Trigonal Na2Nb2Se3S from first principles

The starting structure is a calculated one from the Open Quantum Materials Database.

PBEsol: plane-wave DFT (VASP), gave the structure
HSE06: hybrid DFT (VASP), relaxed for itself
MACE-MPA-0: machine-learned potential, relaxed for itself
r2SCAN: meta-GGA DFT (GPAW), relaxed for itself

Computing times, on virtual CPUs of a shared Intel Xeon server
Method | k-points | One run
PBEsol (VASP) | 8×8×2 | not given
r2SCAN (GPAW) | 8×8×2 | 2.5 min on 2 CPUs
DD-r2SCANH (VASP) | 4×4×1 | not given
HSE06 (VASP) | 5×5×1 | not given
MACE-MPA-0 | n/a | under 1 s on 1 CPU
PBEsol+DMFT (w2dynamics) | 12×12×2 | not given
One run is the wall time to compute the 8-atom cell from scratch, at fixed geometry with those k-points, plus any analysis of its bands, orbitals and charges, which differs between methods. One run of DD-r2SCANH (VASP) leaves out the run for its permittivity. Semilocal runs correct the energies, forces and stresses of HSE06 (VASP) for a coarse k-mesh, and a single run's time leaves them out. DMFT's k-points and times are for primitive cells, which can have fewer atoms, and one run covers its bands and all the iterations of its loop.

The formation energy's elemental references include the S8 molecule. The HSE06 k-mesh is coarse, which can put its gap about 0.05 eV off.

The crystal is trigonal (P3m1). Its primitive cell in extended XYZ format, in Å:
8
Lattice="3.4786 0 0 -1.7393 3.0126 0 0 0 14.7517" pbc="T T T"
Na 0 0 14.744
Na 0 0 7.234
S 1.739 1.004 1.954
Se 0 2.008 9.328
Se 0 2.008 12.622
Se 1.739 1.004 5.111
Nb 0 0 3.456
Nb 0 0 10.975

Property | Method and value
Band gap (eV) | PBEsol gives 0.47, HSE06 gives 0.99, r2SCAN gives 0.70
Formation energy (eV/atom) | PBEsol gives −1.114, HSE06 gives −1.221, MACE-MPA-0 gives −1.066, r2SCAN gives −1.258
Volume per atom (Å³) | PBEsol gives 19.32, HSE06 gives 19.48, MACE-MPA-0 gives 20.21, r2SCAN gives 19.74
Bulk modulus (GPa) | PBEsol gives 71, MACE-MPA-0 gives 74, r2SCAN gives 73
Harmonic-mean electron mass (m_e) | PBEsol gives 0.520, HSE06 gives 0.514, r2SCAN gives 0.585
Harmonic-mean hole mass (m_e) | PBEsol gives 0.71, HSE06 gives 0.64, r2SCAN gives 0.69

In PBEsol the gap is indirect; the valence edge is mainly Nb d; the conduction edge is mainly Nb d. mBEEF in the program VASP has no result, as its relaxation didn't settle in 14 steps. Dynamical mean-field theory (PBEsol+DMFT in w2dynamics; U = 3.1 eV and J = 0.48 eV on Nb d; a static U of 3 eV on S p and 3 eV on Se p) describes the paramagnet at 600 K. Such results depend on U and J, and a gap is typically 0.6 eV off. The paramagnet is an insulator, whose states are 83% Nb d just below the gap and 64% just above. It has a gap of about 0.7 eV and no large unscreened d moment.

At 0 K, PBEsol finds no imaginary vibration at the zone centre.